CdZn5Ga4 (R-3m)

CdZn5Ga4 was derived from AgZn5Ga4 (R-3m) by replacing Ag by Cd.

We optimised the atoms and lattice with plane-wave r2SCAN, keeping the symmetry. For comparison we relaxed it with PBEsol and the machine-learned potential SevenNet-l3i5.

Computing times, on virtual CPUs of a shared Intel Xeon server
Method | k-points | One run
r2SCAN | 12×12×12 | 3.7 min on 2 CPUs
PBEsol | 12×12×12 | 4.1 min on 1 CPU
HSE06 | 11×11×11 | 94 s on 16 CPUs
HSE12s | 11×11×11 | 1.7 min on 16 CPUs
SevenNet-l3i5 | n/a | under 1 s on 1 CPU
One run is the wall time to compute the 10-atom cell from scratch, at fixed geometry with those k-points, plus any analysis of its bands, orbitals and charges, which differs between methods.

The density of states is a broadened average over interpolated bands, and can be 20% or more from the value at the Fermi level itself.

The crystal is trigonal (R-3m). Its primitive cell in JSON:
{"lattice_angstrom": [[-3.0509, 0.0, 0.0], [1.5255, -2.6422, 0.0], [1.5255, 0.8807, 20.5198]], "species": ["Zn", "Zn", "Zn", "Zn", "Zn", "Ga", "Ga", "Ga", "Ga", "Cd"], "fractional": [[0.0, 0.5, 0.5], [0.2028, 0.1014, 0.3042], [0.7972, 0.8986, 0.6958], [0.5942, 0.2971, 0.8913], [0.4058, 0.7029, 0.1087], [0.3986, 0.1993, 0.5979], [0.6014, 0.8007, 0.4021], [0.8046, 0.4023, 0.2069], [0.1954, 0.5977, 0.7931], [0.0, 0.0, 0.0]]}

Property | r2SCAN | PBEsol | SevenNet-l3i5
Formation energy (eV/atom) | 0.087 | 0.047 | 0.066
Volume per atom (Å³) | 16.54 | 16.28 | 17.68
Density of states at E_F (states/eV per atom) | 0.27 | 0.29 | n/a
Highest phonon at Γ (cm⁻¹) | n/a | 224 | 153

It has no band gap in r2SCAN. It has none in HSE06 or HSE12s either.

At 0 K, PBEsol finds almost no stiffness against one strain. In r2SCAN it is unstable against its elements.